Crystal record: Zr2Pt2SiGe (P-4m2)

This crystal was built from TiPtGe (F-43m) by making a 2 + 2 superlattice of Ge and Si (001) planes (on the ordered crystal's own axes), then replacing Ti by Zr.

We optimised the atoms and lattice with plane-wave LDA in VASP, keeping the symmetry. We then ran G0W0@PBE (VASP) and the hybrid PBE0 (VASP) on the result. For comparison we relaxed it with the machine-learned potential PET-OMat-S+D3(BJ).

Computing times, on virtual CPUs of a shared server
Method | k-points | One run
LDA (VASP) | 7×7×2 | 3.4 min on 1 CPU
PBE0 (VASP) | 4×4×1 | 5.9 min on 4 CPUs
G0W0@PBE (VASP) | 3×3×1 | 8.2 min on 16 CPUs
PET-OMat-S+D3(BJ) | n/a | under 1 s on 1 CPU
One run is the wall time to compute the 12-atom cell from scratch, at fixed geometry with those k-points, plus any analysis of its bands, orbitals and charges, which differs between methods.

The G0W0@PBE k-mesh misses a band edge, which was reached by a step of 0.20 eV along the LDA bands. Spin-orbit coupling is left out of the properties listed below, though the crystal holds Pt.

Tetragonal, P-4m2 (No. 115), with a = 4.294 Å, c = 12.153 Å
Zr 2g (0, 1/2, 0.1233), 2g (1/2, 0, 0.3734)
Si 2g (1/2, 0, 0.1245)
Ge 2g (0, 1/2, 0.3743)
Pt 1a (0, 0, 0), 1d (0, 0, 1/2), 2f (1/2, 1/2, 0.2458)

Property | Method and value
Band gap (eV) | LDA gives 1.34, G0W0@PBE gives 1.61, PBE0 gives 2.41
Formation energy (eV/atom) | LDA gives −1.060, PET-OMat-S+D3(BJ) gives −1.008
Volume per atom (Å³) | LDA gives 18.67, PET-OMat-S+D3(BJ) gives 18.97
Bulk modulus (GPa) | LDA gives 171, PET-OMat-S+D3(BJ) gives 163
Harmonic-mean hole mass (m_e) | LDA gives 0.44
Shear modulus (GPa) | LDA gives 68, PET-OMat-S+D3(BJ) gives 63
Debye temperature from elasticity (K) | LDA gives 327, PET-OMat-S+D3(BJ) gives 318

In LDA the gap is direct; the valence edge is mainly Zr d and Pt p; the conduction edge is mainly Pt d and Zr d.

At 0 K, LDA finds no imaginary vibration at the zone centre.